Relaxed structures: Mn2AsCl

Shear strain was applied to Mn2AsCl between [110] and [001]. The strain is the decrease of the right angle between them, in hundredths of a radian. Only the atoms relaxed in the strained cells.

Mn2AsCl (P4mm), +1.5% shear strain between [110] and [001], spin-polarized, relaxed in rev-vdW-DF2 (VASP):
{"group": "Cm", "cell": {"a": 5.519, "b": 5.519, "c": 5.33, "beta": 90.86}, "sites": [["As", "2a", 0.4972, 0, 0.7237], ["Cl", "2a", 0.0025, 0, 0.2708], ["Mn", "4b", 0.2502, 0.2493, 0.0027]]}

Mn2AsCl (P4mm), +3% shear strain between [110] and [001], spin-polarized, relaxed in rev-vdW-DF2 (VASP):
{"group": "Cm", "cell": {"a": 5.52, "b": 5.519, "c": 5.33, "beta": 91.72}, "sites": [["As", "2a", 0.0055, 0.5, 0.2762], ["Cl", "2a", 0.4952, 0.5, 0.7293], ["Mn", "4b", 0.2496, 0.2514, 0.9972]]}

Mn2AsCl (P4mm), +4.5% shear strain between [110] and [001], spin-polarized, relaxed in rev-vdW-DF2 (VASP):
{"group": "Cm", "cell": {"a": 5.52, "b": 5.519, "c": 5.331, "beta": 92.58}, "sites": [["As", "2a", 0.0082, 0.5, 0.2761], ["Cl", "2a", 0.4929, 0.5, 0.7294], ["Mn", "4b", 0.2494, 0.2521, 0.9973]]}
